SrZnC2O6 (R-3)

The starting structure is a calculated one, made by putting other elements into a structure from the Materials Project or the Crystallography Open Database and relaxing it with the learned potential PET-OMat.

Method
We optimised the atoms and lattice with plane-wave HSE06 in our DFT code, keeping the symmetry. For comparison we relaxed it with the machine-learned potential MACE-MPA-0, r2SCAN+D3(BJ)-ATM (our DFT code) and PBEsol (our DFT code).

Computing times, on virtual CPUs of a shared AMD EPYC server
Method | k-points | One run
HSE06 (our DFT code) | 7×7×7 | 55 s on 4 CPUs
HSE06 (VASP) | 3×3×3 | not given
PBEsol (our DFT code) | 7×7×7 | 30 s on 1 CPU
r2SCAN (our DFT code) | 7×7×7 | 49 s on 1 CPU
TASK (VASP) | 7×7×7 | not given
r2SCAN+D3(BJ)-ATM (our DFT code) | 7×7×7 | 23 s on 1 CPU
HSEsol (VASP) | 4×4×4 | not given
G0W0@PBEsol (VASP) | 4×4×4 | not given
MACE-MPA-0 | n/a | under 1 s on 1 CPU
One run is the wall time to compute the 10-atom cell from scratch, at fixed geometry with those k-points, plus any analysis of its bands, orbitals and charges, which differs between methods. Semilocal runs correct the energies, forces and stresses of HSE06 (VASP) for a coarse k-mesh, and a single run's time leaves them out.

The formation energy's elemental references include diamond-cubic C.

Properties
Property | HSE06 | MACE-MPA-0 | r2SCAN+D3(BJ)-ATM | PBEsol
Formation energy (eV/atom) | −1.937 | −2.006 | −2.037 | −1.915
Mean static permittivity | n/a | n/a | 11.7 | 11.9
Bulk modulus (GPa) | n/a | 83 | n/a | 93
Mean electronic permittivity | n/a | n/a | 2.85 | 3.06
Shear modulus (GPa) | n/a | 29 | n/a | 31

TASK in the program GPAW has no result, as it didn't converge within the allowed steps.

Stability
At 0 K, PBEsol finds no imaginary vibration at the zone centre.

Structure
data_SrZnC2O6
_symmetry_space_group_name_H-M 'R-3'
_symmetry_Int_Tables_number 148
_cell_length_a 4.91
_cell_length_b 4.91
_cell_length_c 16.804
_cell_angle_alpha 90
_cell_angle_beta 90
_cell_angle_gamma 120
loop_
_atom_site_label
_atom_site_fract_x
_atom_site_fract_y
_atom_site_fract_z
C1 0 0 0.2391
O1 0.0479 0.2813 0.2411
Zn1 0 0 0.5
Sr1 0 0 0

Sr has 6 O at 2.54 Å; Zn has 6 O at 2.11 Å; C has 3 O at 1.28 Å.